Crystal record: Pt3Ni2GeSi4 (Amm2)

This crystal was built from Co3Ni2GeSi4 (Amm2; itself made from CoSi by substitution) by replacing Co by Ir, then replacing Ir by Pt.

We optimised the atoms and lattice with plane-wave r2SCAN in VASP, keeping the symmetry. For comparison we relaxed it with PBEsol (VASP) and the machine-learned potential SevenNet-0.

Computing times, on virtual CPUs of a shared Intel Xeon server
Method | k-points | One run
r2SCAN (VASP) | 11×8×8 | not given
r2SCAN (GPAW) | 11×8×8 | 37 min on 8 CPUs
PBEsol (VASP) | 11×8×8 | not given
rMS-RPBEl (VASP) | 11×8×8 | not given
SevenNet-0 | n/a | under 1 s on 1 CPU
One run is the wall time to compute the 10-atom cell from scratch, at fixed geometry with those k-points, plus any analysis of its bands, orbitals and charges, which differs between methods.

A machine-learned potential finds that this structure, once disturbed, distorts and gains at least 71 meV per atom. The properties listed below are for a state with no moment on Ni. The density of states is a broadened average over interpolated bands, and can be 20% or more from the value at the Fermi level itself.

The crystal is orthorhombic (Amm2). Its primitive cell in extended XYZ format, in Å:
10
Lattice="-2.7112 0 0 0 3.6606 0 0 -1.8303 -14.7455" pbc="T T T"
Si -1.356 1.83 -0.112
Si -1.356 1.83 -11.575
Si -1.356 0 -9.151
Si -1.356 0 -3.426
Pt 0 1.83 -13.773
Pt 0 0 -7.116
Pt 0 1.83 -2.179
Ni 0 0 -11.229
Ni 0 1.83 -9.5
Ge -1.356 1.83 -5.667

Formation energy (eV/atom): r2SCAN gives −0.301, PBEsol gives −0.381, SevenNet-0 gives −0.454
Volume per atom (Å³): r2SCAN gives 14.63, PBEsol gives 14.42, SevenNet-0 gives 14.70
Density of states at E_F (states/eV per atom): r2SCAN gives 0.42, PBEsol gives 0.44

It has no band gap in r2SCAN, and the states at the Fermi level are mainly Pt d and Ni d.

At 0 K, SevenNet-0 finds it unstable, with imaginary vibration at the zone centre (down to 46i cm⁻¹).